Relaxed structures: SiS

Sheets with different numbers of (010) layers were taken from layered SiS, stacked as in the bulk. Each sheet stands free in vacuum, and its atoms and in-plane lattice relaxed.

SiS (Cmc21), relaxed in HSE06+D3 (VASP):
{"group": "Cmc2_1", "cell": {"a": 3.298, "b": 14.021, "c": 3.937}, "sites": [["S", "4a", 0, 0.3555, 0.5076], ["Si", "4a", 0, 0.0468, 0.0077]]}

A sheet of SiS (Cmc21), 1 layer, relaxed in r2SCAN+D3(BJ) (our DFT code):
4
Lattice="3.9337 0 0 0 3.3064 0 0 0 17.0998" pbc="T T F"
S 0.03 1.653 6.517
Si 0.03 0 7.892
Si 1.997 0 9.207
S 1.997 1.653 10.583

A sheet of SiS (Cmc21), 1 layer, relaxed in rVV10 (VASP):
4
Lattice="3.9658 0 0 0 3.3443 0 0 0 17.0998" pbc="T T F"
S 0.03 1.672 6.493
Si 0.03 0 7.886
Si 2.013 0 9.213
S 2.013 1.672 10.607

A sheet of SiS (Cmc21), 1 layer, relaxed in HSE06+D3 (VASP):
4
Lattice="3.9387 0 0 0 3.2953 0 0 0 17.0998" pbc="T T F"
S 0.03 1.648 6.52
Si 0.03 0 7.892
Si 1.999 0 9.207
S 1.999 1.648 10.58

A sheet of SiS (Cmc21), 2 layers, relaxed in r2SCAN+D3(BJ) (our DFT code):
8
Lattice="3.9315 0 0 0 3.3087 0 0 0 23.8225" pbc="T T F"
S 0.033 1.654 6.477
Si 0.027 0 7.851
Si 1.993 0 9.165
S 1.999 1.654 10.539
S 0.033 0 13.284
Si 0.027 1.654 14.658
Si 1.993 1.654 15.972
S 1.999 0 17.346

A sheet of SiS (Cmc21), 2 layers, relaxed in rVV10 (VASP):
8
Lattice="3.9672 0 0 0 3.3499 0 0 0 23.8225" pbc="T T F"
S 0.03 1.675 6.485
Si 0.031 0 7.877
Si 2.015 0 9.202
S 2.013 1.675 10.595
S 0.029 0 13.227
Si 0.031 1.675 14.621
Si 2.015 1.675 15.946
S 2.014 0 17.338

A sheet of SiS (Cmc21), 2 layers, relaxed in HSE06+D3 (VASP):
8
Lattice="3.9377 0 0 0 3.2963 0 0 0 23.8225" pbc="T T F"
S 0.03 1.648 6.343
Si 0.03 0 7.715
Si 1.999 0 9.029
S 1.999 1.648 10.4
S 0.03 0 13.423
Si 0.03 1.648 14.794
Si 1.999 1.648 16.108
S 1.999 0 17.48

A sheet of SiS (Cmc21), 4 layers, relaxed in r2SCAN+D3(BJ) (our DFT code):
16
Lattice="3.9297 0 0 0 3.3099 0 0 0 37.2678" pbc="T T F"
S 3.929 1.655 6.412
Si 0.05 0 7.785
Si 2.015 0 9.099
S 1.962 1.655 10.471
S 3.924 0 13.213
Si 0.078 1.655 14.584
Si 2.042 1.655 15.895
S 1.959 0 17.266
S 3.924 1.655 20.002
Si 0.078 0 21.373
Si 2.042 0 22.684
S 1.959 1.655 24.055
S 3.927 0 26.796
Si 0.05 1.655 28.169
Si 2.015 1.655 29.483
S 1.964 0 30.856

A sheet of SiS (Cmc21), 4 layers, relaxed in rVV10 (VASP):
16
Lattice="3.9679 0 0 0 3.353 0 0 0 37.2678" pbc="T T F"
S 0.012 1.676 6.481
Si 0.042 0 7.872
Si 2.026 0 9.196
S 1.994 1.676 10.589
S 0.003 0 13.218
Si 0.065 1.676 14.609
Si 2.049 1.676 15.932
S 1.987 0 17.323
S 0.003 1.676 19.945
Si 0.066 0 21.336
Si 2.049 0 22.659
S 1.987 1.676 24.05
S 0.01 0 26.679
Si 0.042 1.676 28.071
Si 2.026 1.676 29.396
S 1.995 0 30.786

A sheet of SiS (Cmc21), 4 layers, relaxed in HSE06+D3 (VASP):
16
Lattice="3.9361 0 0 0 3.2971 0 0 0 37.2678" pbc="T T F"
S 0.043 1.649 6.093
Si 0.043 0 7.464
Si 2.011 0 8.778
S 2.009 1.649 10.149
S 0.018 0 13.118
Si 0.018 1.649 14.488
Si 1.986 1.649 15.8
S 1.985 0 17.17
S 0.017 1.649 20.098
Si 0.018 0 21.468
Si 1.986 0 22.78
S 1.986 1.649 24.15
S 0.041 0 27.119
Si 0.043 1.649 28.49
Si 2.011 1.649 29.804
S 2.011 0 31.175
